Relaxed structures from a DFT study of interstitial C in AlN (P63mc)

They can include metastable forms and reference structures, such as a clean host or a free molecule. Learned potentials proposed many of the starting structures, and made any amorphous part.

A periodic cell (Al32CN32, charge +2), relaxed in r2SCAN:
65
Lattice="7.7677 2.6908 -4.9791 -1.5535 8.0724 -4.9791 7.7677 2.6908 4.9791" pbc="T T T"
N 7.816 9.793 -8.03
N 4.666 9.857 -8.038
Al 3.118 8.917 -7.438
Al 6.227 8.963 -7.438
Al 8.163 11.422 -7.251
N 7.766 6.321 -5.602
Al 7.735 4.49 -5.482
N 4.668 6.263 -5.538
N 9.334 8.948 -5.547
N 3.12 8.952 -5.547
N 6.224 8.965 -5.549
N 10.888 11.641 -5.548
Al 0.015 7.156 -4.954
Al 3.113 7.159 -4.953
Al 6.203 7.178 -4.967
Al 9.325 7.159 -4.962
Al 4.673 9.835 -4.959
Al 10.881 9.85 -4.958
Al 12.434 12.543 -4.964
Al 7.78 9.802 -4.912
N 7.213 4.789 -3.406
N 1.55 4.448 -3.08
N 4.575 4.478 -3.058
N 10.954 4.461 -3.051
N 3.103 7.165 -3.054
N 6.165 7.233 -3.056
N 9.319 7.154 -3.057
N 12.4 7.175 -3.066
N 10.888 9.845 -3.063
N 4.682 9.868 -3.08
N 13.958 9.873 -3.065
N 7.789 9.827 -3.032
C 8.159 4.249 -2.932
Al 1.6 6.202 -2.465
Al 4.644 6.274 -2.463
Al 10.877 6.252 -2.459
Al 3.189 8.948 -2.466
Al 9.36 8.965 -2.458
Al 12.429 8.956 -2.459
Al 5.928 3.456 -2.373
Al 3.053 3.555 -2.448
Al 7.727 6.569 -2.373
Al 6.206 9.013 -2.448
N 1.564 0.879 -0.575
N 3.104 3.563 -0.555
N 6.222 3.585 -0.553
N 13.933 6.24 -0.626
N 4.661 6.264 -0.576
N 7.762 6.252 -0.551
N 10.873 6.252 -0.57
N 9.332 8.948 -0.567
N 6.224 8.963 -0.554
N 9.366 3.549 -0.461
Al 3.121 1.772 0.025
Al 4.635 4.492 0.034
Al 6.182 7.173 0.034
Al 9.343 7.161 0.02
Al 12.41 7.166 0.01
Al 7.787 4.461 0.062
Al 10.925 4.487 0.067
N 10.908 4.467 1.948
N 7.768 4.472 2.007
Al 9.378 3.542 2.481
Al 6.151 3.56 2.455
Al 7.749 6.328 2.458

A periodic cell (Al32CN32, charge +4), relaxed in r2SCAN:
65
Lattice="7.7677 2.6908 -4.9791 -1.5535 8.0724 -4.9791 7.7677 2.6908 4.9791" pbc="T T T"
C 6.214 10.762 -8.187
N 5.014 10.069 -8.127
N 7.418 10.066 -8.125
Al 6.218 8.738 -7.334
N 4.657 6.285 -5.571
N 7.764 6.268 -5.554
N 3.132 8.983 -5.589
N 9.305 8.979 -5.585
N 10.881 11.668 -5.554
N 6.22 8.946 -5.525
Al 7.771 4.465 -5.181
Al 12.446 12.563 -5.182
Al 6.204 7.132 -4.954
Al 3.116 7.175 -4.985
Al 9.316 7.165 -4.984
Al 4.662 9.868 -4.954
Al 10.882 9.876 -4.984
Al 7.776 9.862 -4.95
N 7.771 4.073 -3.149
N 1.512 4.496 -3.087
N 4.592 4.526 -3.103
N 10.93 4.519 -3.101
N 6.207 7.144 -3.078
N 3.077 7.207 -3.088
N 9.329 7.161 -3.087
N 12.42 7.181 -3.079
N 13.979 9.802 -3.1
N 4.672 9.864 -3.072
N 7.79 9.854 -3.066
N 10.892 9.869 -3.087
Al 3.073 3.597 -2.483
Al 4.636 6.306 -2.483
Al 10.901 6.301 -2.479
Al 12.421 8.936 -2.48
Al 3.133 8.986 -2.489
Al 6.218 8.965 -2.532
Al 9.342 8.959 -2.492
Al 6.006 3.707 -2.362
Al 9.523 3.702 -2.356
Al 1.701 6.194 -2.437
Al 7.772 6.466 -2.431
Al 10.719 11.566 -2.432
N 1.583 0.904 -0.635
N 3.098 3.601 -0.6
N 6.196 3.599 -0.554
N 4.645 6.28 -0.6
N 7.769 6.251 -0.61
N 10.867 6.28 -0.592
N 13.967 6.287 -0.632
N 6.222 8.94 -0.636
N 9.327 8.967 -0.58
N 9.344 3.595 -0.546
Al 7.765 9.867 -0.206
Al 3.114 1.819 -0.021
Al 4.622 4.508 0.031
Al 7.767 4.484 0.025
Al 10.908 4.517 0.025
Al 6.196 7.156 -0.02
Al 9.326 7.17 -0.005
Al 12.414 7.184 -0.029
N 7.777 4.476 1.907
N 10.899 4.508 1.901
Al 6.201 3.596 2.447
Al 9.329 3.587 2.448
Al 7.766 6.248 2.489

A periodic cell (Al32CN32, atomic moments summing to 1.2 μB), relaxed in r2SCAN:
65
Lattice="7.7677 2.6908 -4.9791 -1.5535 8.0724 -4.9791 7.7677 2.6908 4.9791" pbc="T T T"
N 7.832 9.792 -8.038
N 4.659 9.86 -8.048
Al 3.123 8.936 -7.436
Al 6.231 8.983 -7.447
N 7.764 6.339 -5.677
N 4.672 6.258 -5.536
N 3.112 8.936 -5.544
N 9.345 8.934 -5.543
N 6.225 8.97 -5.55
N 10.905 11.638 -5.544
Al 7.716 4.516 -5.289
Al 4.669 4.461 -4.961
Al 9.307 7.142 -4.972
Al 0.016 7.173 -4.958
Al 6.223 7.169 -4.965
Al 4.66 9.83 -4.952
Al 10.882 9.849 -4.956
Al 12.438 12.565 -4.972
Al 3.117 7.152 -4.949
Al 7.793 9.798 -4.902
N 7.31 4.822 -3.511
N 10.942 4.446 -3.056
N 1.574 4.453 -3.085
N 3.116 7.156 -3.051
N 6.18 7.238 -3.05
N 9.314 7.153 -3.066
N 12.384 7.179 -3.06
N 10.878 9.849 -3.058
N 4.677 9.852 -3.074
N 13.948 9.881 -3.071
N 4.61 4.462 -3.047
N 7.784 9.828 -3.021
C 7.956 4.287 -2.476
Al 1.598 6.209 -2.464
Al 10.861 6.238 -2.463
Al 4.668 6.264 -2.476
Al 3.169 8.945 -2.462
Al 9.342 8.949 -2.459
Al 12.428 8.959 -2.459
Al 6.096 3.523 -2.399
Al 3.085 3.559 -2.447
Al 7.736 6.393 -2.43
Al 6.213 8.996 -2.443
Al 9.598 3.407 -2.29
N 13.935 6.239 -0.681
N 1.545 0.889 -0.596
N 3.091 3.558 -0.554
N 10.877 6.249 -0.567
N 4.661 6.264 -0.579
N 6.222 8.98 -0.551
N 9.338 8.956 -0.569
N 6.147 3.554 -0.502
N 7.753 6.318 -0.534
N 9.44 3.507 -0.415
Al 7.795 4.45 -0.116
Al 3.104 1.763 0.02
Al 4.619 4.485 0.038
Al 6.186 7.188 0.028
Al 9.339 7.167 0.014
Al 10.937 4.476 0.078
N 7.766 4.474 1.878
N 10.909 4.471 1.959
Al 6.183 3.577 2.411
Al 7.756 6.296 2.404
Al 9.335 3.569 2.454

A periodic cell (Al32CN32, charge -2), relaxed in r2SCAN:
65
Lattice="7.7677 2.6908 -4.9791 -1.5535 8.0724 -4.9791 7.7677 2.6908 4.9791" pbc="T T T"
N 4.676 9.74 -7.952
N 7.794 9.891 -8.034
Al 3.111 8.948 -7.442
Al 6.255 8.95 -7.438
N 4.671 6.278 -5.572
N 7.865 6.342 -5.557
N 6.296 8.931 -5.56
N 3.131 8.957 -5.565
N 9.363 8.98 -5.549
N 10.878 11.6 -5.507
Al 4.715 9.853 -5.104
Al 6.257 7.124 -4.963
Al -0.017 7.235 -4.958
Al 3.13 7.188 -4.953
Al 4.68 4.471 -4.929
Al 9.382 7.216 -4.937
Al 7.809 9.859 -4.949
Al 10.897 9.857 -4.936
Al 12.435 12.59 -4.93
C 6.45 3.728 -4.828
Al 8.015 4.616 -4.828
N 12.404 7.235 -3.233
N 4.715 9.808 -3.23
N 3.123 7.216 -3.059
N 6.252 7.171 -3.064
N 14.008 9.857 -3.062
N 1.538 4.506 -3.044
N 4.556 4.548 -2.97
N 10.958 4.515 -3.028
N 9.365 7.213 -3.039
N 7.798 9.875 -3.05
N 10.878 9.851 -3.045
N 7.954 4.579 -2.914
Al 6.256 3.604 -2.82
Al 0.014 3.577 -2.465
Al 3.085 3.596 -2.457
Al 1.585 6.298 -2.468
Al 4.668 6.312 -2.472
Al 6.226 8.983 -2.505
Al 12.447 8.957 -2.495
Al 9.416 3.604 -2.414
Al 7.82 6.33 -2.418
Al 10.955 6.316 -2.431
Al 3.194 9.021 -2.429
Al 9.342 8.983 -2.437
N 13.419 5.962 -1.081
N 6.255 3.591 -0.659
N 1.681 0.939 -0.579
N 3.116 3.583 -0.573
N 4.684 6.328 -0.59
N 6.227 8.988 -0.599
N 9.375 3.575 -0.534
N 7.765 6.324 -0.538
N 10.799 6.309 -0.529
N 9.319 8.999 -0.543
Al 4.695 4.504 -0.126
Al 7.79 4.492 -0.062
Al 3.201 1.813 0.046
Al 10.916 4.507 0.025
Al 6.217 7.208 0.021
Al 9.303 7.21 0.053
N 7.79 4.488 1.878
N 10.894 4.498 1.919
Al 6.181 3.563 2.238
Al 9.341 3.606 2.507

A periodic cell (Al32CN32, charge -1, atomic moments summing to 0.6 μB), relaxed in r2SCAN:
65
Lattice="7.7677 2.6908 -4.9791 -1.5535 8.0724 -4.9791 7.7677 2.6908 4.9791" pbc="T T T"
N 4.685 9.785 -7.986
N 7.794 9.89 -8.037
Al 3.115 8.96 -7.447
Al 6.26 8.956 -7.443
N 4.677 6.258 -5.559
N 7.849 6.328 -5.551
N 6.287 8.936 -5.561
N 3.15 8.956 -5.569
N 9.358 8.985 -5.552
N 10.878 11.621 -5.531
Al 4.718 9.858 -5.088
Al 6.25 7.136 -4.962
Al 0.004 7.221 -4.96
Al 3.134 7.183 -4.959
C 6.449 3.739 -4.875
Al 4.603 4.475 -4.895
Al 9.374 7.219 -4.941
Al 7.805 9.858 -4.946
Al 10.893 9.861 -4.941
Al 12.425 12.513 -4.922
Al 8.073 4.617 -4.819
N 12.409 7.222 -3.203
N 4.707 9.809 -3.206
N 3.118 7.21 -3.065
N 6.246 7.172 -3.063
N 14.002 9.861 -3.055
N 1.538 4.503 -3.042
N 4.559 4.548 -2.97
N 10.946 4.51 -3.038
N 9.361 7.211 -3.044
N 7.796 9.873 -3.048
N 10.886 9.862 -3.047
N 7.936 4.571 -2.915
Al 6.245 3.629 -2.763
Al 0.011 3.574 -2.468
Al 1.582 6.294 -2.471
Al 4.665 6.321 -2.466
Al 3.174 9.002 -2.46
Al 6.23 8.98 -2.5
Al 12.447 8.956 -2.487
Al 3.077 3.592 -2.447
Al 9.412 3.596 -2.415
Al 7.815 6.336 -2.42
Al 10.932 6.309 -2.45
Al 9.345 8.984 -2.442
N 13.5 6.034 -1.051
N 6.25 3.594 -0.655
N 1.694 0.922 -0.585
N 3.115 3.583 -0.564
N 4.682 6.328 -0.582
N 6.228 8.995 -0.591
N 9.372 3.571 -0.535
N 7.763 6.323 -0.54
N 10.801 6.298 -0.541
N 9.329 8.991 -0.548
Al 4.689 4.506 -0.109
Al 7.794 4.496 -0.064
Al 3.211 1.807 0.039
Al 10.903 4.502 0.022
Al 6.22 7.204 0.028
Al 9.298 7.206 0.052
N 7.799 4.489 1.872
N 10.9 4.501 1.915
Al 6.201 3.563 2.203
Al 9.346 3.603 2.499

A periodic cell (Al32CN32, charge +1, atomic moments summing to 0.6 μB), relaxed in r2SCAN:
65
Lattice="7.7677 2.6908 -4.9791 -1.5535 8.0724 -4.9791 7.7677 2.6908 4.9791" pbc="T T T"
N 4.648 9.813 -8.045
N 7.798 9.826 -8.024
Al 6.224 8.959 -7.435
N 7.772 6.286 -5.595
N 3.112 8.948 -5.55
N 9.331 8.947 -5.552
N 10.882 11.633 -5.552
N 4.669 6.256 -5.538
N 6.229 8.947 -5.544
Al 7.691 4.455 -5.328
Al 6.223 7.151 -4.953
Al 9.322 7.159 -4.965
Al 4.674 9.832 -4.976
Al 10.879 9.843 -4.963
Al 12.424 12.541 -4.972
Al 0.002 7.17 -4.949
Al 3.12 7.16 -4.948
Al 7.782 9.805 -4.914
N 7.206 4.444 -3.466
N 1.544 4.463 -3.057
N 4.56 4.463 -3.065
N 10.962 4.463 -3.061
N 3.121 7.156 -3.053
N 9.368 7.232 -3.07
N 12.409 7.175 -3.086
N 4.686 9.843 -3.098
N 10.893 9.853 -3.066
N 13.96 9.868 -3.052
N 6.221 7.188 -3.043
N 7.782 9.835 -3.029
C 8.213 4.656 -2.748
Al 1.587 6.23 -2.465
Al 4.671 6.255 -2.472
Al 10.879 6.261 -2.473
Al 3.178 8.943 -2.47
Al 6.212 8.983 -2.456
Al 9.362 8.998 -2.452
Al 12.43 8.952 -2.462
Al 10.873 11.61 -2.461
Al 5.969 3.449 -2.435
Al 3.05 3.556 -2.446
Al 9.624 3.425 -2.3
Al 7.815 6.551 -2.343
N 13.895 6.213 -0.687
N 1.546 0.884 -0.582
N 3.104 3.562 -0.556
N 6.226 3.578 -0.585
N 4.666 6.264 -0.579
N 10.856 6.252 -0.577
N 6.217 8.965 -0.558
N 9.329 8.965 -0.556
N 9.371 3.538 -0.455
N 7.762 6.298 -0.494
Al 3.109 1.769 0.02
Al 4.647 4.483 0.014
Al 7.789 4.472 0.028
Al 6.182 7.181 0.046
Al 9.345 7.179 0.046
Al 12.407 7.151 0.003
Al 10.917 4.48 0.061
N 10.892 4.467 1.945
N 7.76 4.469 1.95
Al 6.166 3.552 2.425
Al 9.343 3.557 2.483
Al 7.749 6.298 2.466

A periodic cell (Al32CN32, charge +3, atomic moments summing to 0.6 μB), relaxed in r2SCAN:
65
Lattice="7.7677 2.6908 -4.9791 -1.5535 8.0724 -4.9791 7.7677 2.6908 4.9791" pbc="T T T"
C 6.216 10.763 -8.398
N 4.957 10.035 -8.123
N 7.48 10.033 -8.121
Al 6.217 8.789 -7.338
N 4.652 6.284 -5.569
N 7.765 6.264 -5.554
N 3.134 8.986 -5.59
N 9.303 8.98 -5.587
N 10.886 11.671 -5.554
N 6.221 8.947 -5.519
Al 7.773 4.451 -5.125
Al 12.46 12.57 -5.125
Al 6.205 7.131 -4.956
Al 3.107 7.18 -4.988
Al 9.315 7.168 -4.986
Al 10.879 9.876 -4.986
Al 4.663 9.866 -4.949
Al 7.775 9.863 -4.946
N 7.77 4.144 -3.144
N 1.511 4.505 -3.086
N 4.614 4.512 -3.091
N 10.911 4.507 -3.09
N 6.209 7.131 -3.078
N 3.069 7.203 -3.086
N 9.321 7.157 -3.085
N 12.42 7.181 -3.078
N 13.981 9.824 -3.09
N 4.673 9.859 -3.071
N 7.787 9.856 -3.068
N 10.891 9.877 -3.085
Al 3.076 3.605 -2.483
Al 1.631 6.234 -2.461
Al 4.63 6.297 -2.483
Al 10.894 6.296 -2.48
Al 7.77 6.385 -2.455
Al 12.423 8.944 -2.48
Al 3.13 8.986 -2.483
Al 6.223 8.954 -2.524
Al 9.334 8.963 -2.486
Al 10.784 11.606 -2.455
Al 6.052 3.681 -2.363
Al 9.479 3.676 -2.359
N 1.589 0.908 -0.639
N 3.1 3.601 -0.596
N 7.767 6.248 -0.611
N 4.646 6.279 -0.596
N 10.866 6.284 -0.59
N 13.96 6.291 -0.636
N 6.223 8.933 -0.639
N 9.32 8.971 -0.58
N 6.2 3.596 -0.545
N 9.344 3.594 -0.54
Al 7.751 9.876 -0.148
Al 3.115 1.814 -0.019
Al 4.626 4.505 0.03
Al 7.769 4.483 0.03
Al 10.909 4.515 0.023
Al 6.201 7.16 -0.019
Al 9.318 7.174 -0.009
Al 12.418 7.182 -0.022
N 7.78 4.479 1.907
N 10.911 4.512 1.901
Al 6.206 3.593 2.455
Al 9.34 3.588 2.455
Al 7.765 6.252 2.496

A periodic cell (Al32CN32, charge +4), relaxed in r2SCAN:
65
Lattice="7.7677 2.6908 -4.9791 -1.5535 8.0724 -4.9791 7.7677 2.6908 4.9791" pbc="T T T"
N 4.682 9.86 -8.054
Al 3.081 9.049 -7.499
N 8.023 9.608 -7.496
Al 6.128 8.919 -7.358
C 8.789 8.687 -6.725
N 4.692 6.252 -5.629
N 3.085 9.039 -5.629
N 10.815 11.647 -5.558
N 6.145 8.966 -5.46
N 7.741 6.235 -5.445
N 9.13 8.887 -5.434
Al 3.309 7.311 -5.13
Al 4.645 4.481 -4.964
Al 4.596 9.927 -4.953
Al 10.877 9.9 -4.973
Al 12.393 12.554 -4.971
Al 7.731 4.418 -4.92
Al 6.185 7.146 -4.938
Al 9.289 7.032 -4.805
Al 7.598 9.941 -4.809
Al 1.622 6.347 -3.67
N 3.157 7.221 -3.251
N 10.828 4.407 -3.057
N 4.61 4.489 -3.057
N 6.158 7.134 -3.073
N 12.432 7.181 -3.082
N 4.598 9.896 -3.067
N 10.846 9.9 -3.088
N 13.962 9.888 -3.069
N 7.792 4.376 -3.029
N 9.295 7.15 -2.863
N 7.72 9.89 -2.865
Al 9.357 9.01 -2.561
Al 6.182 3.569 -2.464
N 1.446 4.878 -2.516
Al 7.629 6.168 -2.512
Al 10.978 6.192 -2.529
Al 4.6 6.267 -2.492
Al 3.076 8.948 -2.485
Al 6.054 8.896 -2.526
Al 12.424 8.953 -2.523
Al -0.112 3.606 -2.359
Al 9.34 3.558 -2.317
Al 3.106 3.67 -2.327
Al 9.292 7.089 -0.763
Al 7.648 9.904 -0.763
N 1.532 0.93 -0.603
N 6.193 3.617 -0.575
N 4.591 6.282 -0.589
N 7.693 6.273 -0.613
N 10.89 6.266 -0.623
N 13.954 6.263 -0.561
N 6.137 8.937 -0.624
N 3.08 3.577 -0.452
N 9.312 8.986 -0.536
N 9.282 3.61 -0.439
Al 3.085 1.757 0.033
Al 4.655 4.494 0.024
Al 7.707 4.527 0.048
Al 10.854 4.524 0.048
Al 6.172 7.179 0.01
N 7.732 4.575 1.938
N 10.839 4.614 1.934
Al 6.199 3.605 2.53
Al 9.294 3.753 2.473

A periodic cell (Al32CN32, charge +2), relaxed in r2SCAN:
65
Lattice="7.7677 2.6908 -4.9791 -1.5535 8.0724 -4.9791 7.7677 2.6908 4.9791" pbc="T T T"
N 4.649 9.891 -7.939
N 7.783 9.887 -7.943
Al 3.064 8.966 -7.434
Al 6.217 8.983 -7.38
N 4.643 6.281 -5.565
N 7.809 6.264 -5.558
N 3.066 8.971 -5.559
N 9.371 8.967 -5.562
N 10.874 11.684 -5.55
N 6.219 8.986 -5.415
Al 6.229 7.085 -5.052
Al 4.565 9.94 -5.057
Al 7.873 9.93 -5.061
Al 4.636 4.514 -4.96
Al 7.768 4.49 -4.952
Al 3.129 7.192 -4.958
Al 10.89 9.886 -4.952
Al 9.333 7.187 -4.948
Al 0.225 7.313 -4.801
Al 12.202 12.703 -4.797
N 6.217 7.134 -3.158
Al 6.221 8.999 -3.235
N 4.599 9.922 -3.16
N 7.838 9.922 -3.172
N 1.56 4.5 -3.073
N 4.657 4.509 -3.066
N 7.767 4.504 -3.061
N 10.87 4.506 -3.071
N 3.117 7.203 -3.064
N 9.317 7.196 -3.051
N 12.424 7.196 -3.069
N 10.878 9.885 -3.062
N 13.99 9.864 -2.957
Al 0.052 3.576 -2.453
Al 3.113 3.606 -2.478
Al 6.211 3.654 -2.455
Al 9.322 3.65 -2.46
Al 1.604 6.268 -2.456
Al 4.671 6.303 -2.487
Al 7.767 6.302 -2.485
Al 10.873 6.298 -2.477
Al 3.105 8.997 -2.49
Al 9.321 8.987 -2.488
Al 12.393 8.964 -2.458
C 6.228 9.001 -1.313
N 1.55 0.896 -0.573
N 3.106 3.609 -0.582
N 6.21 3.65 -0.58
N 9.325 3.632 -0.59
N 4.676 6.307 -0.573
N 7.768 6.295 -0.569
N 10.874 6.296 -0.578
N 13.976 6.296 -0.567
N 9.322 8.988 -0.57
N 6.205 8.966 -0.111
Al 3.099 1.841 0.014
Al 4.635 4.497 0.016
Al 7.782 4.486 0.022
Al 10.853 4.518 0.017
Al 9.329 7.188 0.016
Al 6.223 6.933 0.185
N 7.768 4.489 1.919
N 10.872 4.509 1.912
Al 6.205 3.606 2.491
Al 9.327 3.595 2.49

A periodic cell (Al32CN32, charge +1, atomic moments summing to 0.6 μB), relaxed in r2SCAN:
65
Lattice="7.7677 2.6908 -4.9791 -1.5535 8.0724 -4.9791 7.7677 2.6908 4.9791" pbc="T T T"
N 4.656 9.864 -8.053
N 7.718 9.892 -8.018
Al 3.12 8.982 -7.459
Al 6.191 8.98 -7.422
N 4.646 6.276 -5.555
N 7.74 6.279 -5.6
N 3.121 8.963 -5.563
N 9.304 8.988 -5.6
N 6.207 8.97 -5.529
N 10.874 11.652 -5.549
Al 9.366 7.146 -5.354
Al 4.674 4.497 -4.964
Al 7.76 4.512 -4.963
Al 6.202 7.175 -4.971
Al 4.657 9.866 -4.957
Al 7.757 9.87 -4.97
Al 10.844 9.855 -4.962
Al 12.423 12.556 -4.968
Al -0.053 7.214 -4.916
Al 3.128 7.197 -4.934
C 9.657 6.983 -3.393
N 10.906 4.421 -3.079
N 1.545 4.486 -3.058
N 4.68 4.491 -3.084
N 7.757 4.511 -3.053
N 3.092 7.165 -3.057
N 6.121 7.178 -3.068
N 12.507 7.178 -3.08
N 4.65 9.865 -3.054
N 7.717 9.938 -3.067
N 10.843 9.856 -3.052
N 13.934 9.892 -3.04
Al 3.142 3.564 -2.568
Al 6.206 3.563 -2.48
Al 9.315 3.607 -2.463
Al 1.52 6.311 -2.531
Al 4.599 6.262 -2.462
N 8.869 7.428 -2.525
Al 3.132 8.925 -2.461
Al 6.203 8.97 -2.472
Al 12.408 8.963 -2.462
Al 11.143 6.128 -2.415
Al 7.471 6.183 -2.313
Al 9.252 9.262 -2.313
N 3.184 3.54 -0.7
N 1.545 0.92 -0.563
N 6.223 3.576 -0.584
N 9.316 3.594 -0.574
N 4.632 6.271 -0.562
N 10.877 6.273 -0.567
N 13.986 6.278 -0.567
N 6.21 8.969 -0.575
N 7.689 6.248 -0.465
N 9.305 9.045 -0.464
Al 3.122 1.788 -0.01
Al 7.758 4.45 0.049
Al 4.669 4.469 -0.011
Al 10.866 4.46 0.013
Al 9.287 7.19 -0.031
Al 6.153 7.197 0.063
N 7.771 4.494 1.924
N 10.876 4.458 1.893
Al 7.721 6.284 2.448
Al 6.266 3.579 2.516
Al 9.304 3.642 2.516

A periodic cell (Al32CN32, charge +1, atomic moments summing to 0.6 μB), relaxed in r2SCAN:
65
Lattice="7.7677 2.6908 -4.9791 -1.5535 8.0724 -4.9791 7.7677 2.6908 4.9791" pbc="T T T"
N 4.64 9.786 -8.212
N 7.745 9.884 -8.059
Al 6.186 8.992 -7.489
N 4.647 6.328 -5.589
N 7.762 6.316 -5.6
N 3.123 8.993 -5.578
N 6.203 8.966 -5.567
N 9.309 8.979 -5.586
N 10.839 11.648 -5.601
Al 7.836 4.53 -5.096
Al 12.424 12.478 -5.101
Al -0.004 7.183 -4.979
Al 3.082 7.182 -4.991
Al 6.215 7.167 -4.984
Al 9.295 7.198 -4.991
Al 7.762 9.869 -4.993
Al 10.845 9.881 -4.99
Al 4.671 9.7 -4.844
Al 6.207 3.59 -3.159
N 4.593 4.524 -3.204
N 7.823 4.543 -3.225
N 1.54 4.501 -3.1
N 10.863 4.495 -3.093
N 3.088 7.183 -3.098
N 6.203 7.167 -3.088
N 9.304 7.19 -3.095
N 7.761 9.874 -3.101
N 10.852 9.876 -3.093
N 13.97 9.874 -3.093
N 12.385 7.204 -2.985
N 4.653 9.84 -2.99
Al -0.007 3.642 -2.489
Al 3.104 3.609 -2.519
Al 9.29 3.606 -2.509
Al 1.536 6.29 -2.504
Al 4.642 6.271 -2.52
Al 7.76 6.273 -2.518
Al 10.825 6.273 -2.481
Al 6.246 8.947 -2.486
Al 3.06 8.954 -2.49
Al 9.31 8.975 -2.502
Al 12.41 9.02 -2.483
Al 10.878 11.672 -2.52
C 6.466 3.434 -1.304
N 1.592 0.891 -0.613
N 3.1 3.609 -0.6
N 9.317 3.6 -0.586
N 4.64 6.279 -0.6
N 7.755 6.259 -0.598
N 10.827 6.269 -0.608
N 6.244 8.947 -0.615
N 9.31 8.979 -0.604
N 13.973 6.286 -0.521
N 6.156 3.631 -0.09
Al 12.342 7.227 -0.105
Al 3.114 1.81 -0.005
Al 10.883 4.492 -0.006
Al 6.203 7.17 -0.006
Al 9.305 7.198 -0.014
Al 4.502 4.581 0.126
Al 7.92 4.567 0.137
N 10.877 4.5 1.891
N 7.787 4.509 1.99
Al 6.202 3.595 2.503
Al 9.357 3.576 2.495

A periodic cell (Al32CN32, atomic moments summing to 1.2 μB), relaxed in r2SCAN:
65
Lattice="7.7677 2.6908 -4.9791 -1.5535 8.0724 -4.9791 7.7677 2.6908 4.9791" pbc="T T T"
N 4.668 9.874 -8.088
Al 6.028 8.869 -7.324
N 7.617 9.763 -7.331
N 4.684 6.278 -5.602
N 7.789 6.312 -5.607
N 3.102 8.981 -5.598
N 10.909 11.682 -5.604
N 9.415 8.964 -5.536
N 6.123 8.927 -5.449
Al 7.77 9.879 -5.152
Al 4.691 4.499 -5.001
Al 7.808 4.505 -5.041
Al 6.222 7.144 -4.964
Al 3.12 7.18 -5.021
Al 9.361 7.17 -5.01
Al 4.623 9.897 -4.963
Al 10.939 9.899 -5.001
Al 12.472 12.574 -5.022
C 0.355 7.393 -3.547
N 7.792 9.894 -3.159
N 1.586 4.51 -3.124
N 4.697 4.5 -3.104
N 7.798 4.502 -3.125
N 10.912 4.538 -3.105
N 3.181 7.187 -3.102
N 6.253 7.164 -3.092
N 9.353 7.165 -3.132
N 12.456 7.197 -3.117
N 4.658 9.906 -3.091
N 10.928 9.903 -3.123
N 13.987 9.884 -3.11
Al 6.224 8.981 -2.608
Al 9.371 8.974 -2.637
Al 0.02 3.627 -2.524
Al 3.144 3.601 -2.528
Al 6.249 3.597 -2.523
Al 9.352 3.725 -2.455
Al 4.717 6.285 -2.501
Al 7.803 6.3 -2.518
Al 10.915 6.317 -2.52
Al 3.131 8.989 -2.516
Al 12.444 8.967 -2.521
Al 10.867 11.682 -2.521
Al 1.689 6.244 -2.448
N 1.573 0.988 -0.768
N 9.406 8.957 -0.765
N 6.231 8.991 -0.697
N 3.144 3.602 -0.633
N 6.239 3.601 -0.627
N 9.351 3.682 -0.568
N 4.711 6.299 -0.613
N 7.798 6.318 -0.623
N 10.915 6.308 -0.627
N 14.013 6.301 -0.613
Al 7.834 9.913 -0.421
Al 9.358 7.215 -0.059
Al 3.106 1.806 -0.042
Al 4.688 4.507 -0.036
Al 7.77 4.533 -0.029
Al 10.927 4.528 -0.032
Al 6.252 7.225 -0.04
N 7.755 4.537 1.846
N 10.913 4.523 1.842
Al 9.332 3.648 2.338
Al 6.236 3.617 2.467

A periodic cell (Al32CN32, atomic moments summing to 1.2 μB), relaxed in r2SCAN:
65
Lattice="7.7677 2.6908 -4.9791 -1.5535 8.0724 -4.9791 7.7677 2.6908 4.9791" pbc="T T T"
N 4.681 9.83 -8.129
N 7.774 9.857 -8.019
Al 6.213 8.961 -7.466
Al 3.15 8.984 -7.442
N 4.659 6.291 -5.581
N 6.238 8.906 -5.559
N 7.759 6.279 -5.54
N 3.136 8.96 -5.53
N 9.315 8.969 -5.536
N 10.869 11.657 -5.541
Al 7.801 4.471 -5.046
Al 6.221 7.129 -4.954
Al 3.1 7.152 -4.963
Al 7.756 9.868 -4.964
Al 12.455 12.525 -5.047
Al 0.019 7.158 -4.934
Al 9.267 7.181 -4.942
Al 10.845 9.897 -4.943
Al 4.712 9.651 -4.81
N 4.59 4.519 -3.202
N 1.551 4.495 -3.071
N 7.797 4.474 -3.144
N 10.887 4.476 -3.062
N 6.224 7.135 -3.052
N 3.091 7.163 -3.068
N 9.309 7.168 -3.051
N 12.411 7.178 -3.074
N 7.771 9.861 -3.062
N 10.87 9.872 -3.052
N 13.99 9.851 -3.065
N 4.671 9.743 -2.932
Al 6.172 3.6 -2.802
Al 3.109 3.598 -2.488
Al 9.32 3.585 -2.484
Al 7.769 6.226 -2.468
Al 1.555 6.271 -2.459
Al 4.649 6.262 -2.49
Al 10.865 6.263 -2.479
Al 9.326 8.961 -2.47
Al 12.432 8.977 -2.483
Al 0.017 3.622 -2.434
Al 3.085 8.93 -2.436
Al 6.26 8.914 -2.43
C 5.887 3.713 -0.937
N 1.605 0.862 -0.552
N 3.015 3.588 -0.578
N 9.396 3.59 -0.578
N 7.786 6.249 -0.557
N 4.616 6.337 -0.581
N 10.86 6.266 -0.598
N 13.99 6.267 -0.62
N 6.265 8.933 -0.557
N 9.325 8.964 -0.577
Al 12.412 7.182 -0.084
Al 3.128 1.797 0.027
Al 10.922 4.494 0.028
Al 4.457 4.591 0.03
Al 6.219 7.146 0.024
Al 9.332 7.189 0.013
N 6.632 3.369 0.108
Al 8.004 4.555 0.18
N 10.913 4.488 1.93
N 7.884 4.532 2.054
Al 6.263 3.559 2.374
Al 9.39 3.567 2.555
